Hf3TaP4 (P3m1)

Hf3TaP4 was modelled from Hf3ZrP4 (P3m1) by replacing Zr by Ta.

Structure relaxed by r2SCAN in the program VASP. Relaxed separately: the machine-learned potential PET-OMAD-S and BEEF-vdW (VASP).

Computing times, on virtual CPUs of a shared Intel Xeon server
Method | k-points | One run
r2SCAN (VASP) | 13×13×3 | not given
r2SCAN (GPAW) | 13×13×3 | 2.3 min on 6 CPUs
BEEF-vdW (VASP) | 13×13×3 | not given
MS2 (GPAW) | 13×13×3 | 3.2 min on 4 CPUs
PET-OMAD-S | n/a | under 1 s on 1 CPU
One run is the wall time to compute the 8-atom cell from scratch, at fixed geometry with those k-points, plus any analysis of its bands, orbitals and charges, which differs between methods.

A machine-learned potential finds that this structure, once disturbed, distorts and gains at least 6 meV per atom. The formation energy's elemental references include orthorhombic P. BEEF-vdW is a GGA with nonlocal correlation for dispersion forces, fitted with surface chemistry in mind. The density of states is a broadened average over interpolated bands, and can be 20% or more from the value at the Fermi level itself.

Formation energy (eV/atom): r2SCAN gives −1.252, PET-OMAD-S gives −1.212, BEEF-vdW gives −1.103
Volume per atom (Å³): r2SCAN gives 17.41, PET-OMAD-S gives 17.08, BEEF-vdW gives 17.55
Bulk modulus (GPa): PET-OMAD-S gives 160
Density of states at E_F (states/eV per atom): r2SCAN gives 0.31, BEEF-vdW gives 0.33

It has no band gap in r2SCAN, and the states at the Fermi level are mainly Hf d and Ta d.

At 0 K, PET-OMAD-S finds it unstable, with imaginary vibration in a supercell of 32 atoms (down to 112i cm⁻¹).

The crystal is trigonal (P3m1). Its primitive cell in extended XYZ format, in Å:
8
Lattice="3.6454 0 0 -1.8227 3.157 0 0 0 12.1006" pbc="T T T"
P 0 0 7.734
P 0 2.105 1.57
P 1.823 1.052 4.652
P 1.823 1.052 10.607
Ta 0 2.105 9.327
Hf 0 0 12.005
Hf 0 0 3.218
Hf 0 2.105 6.09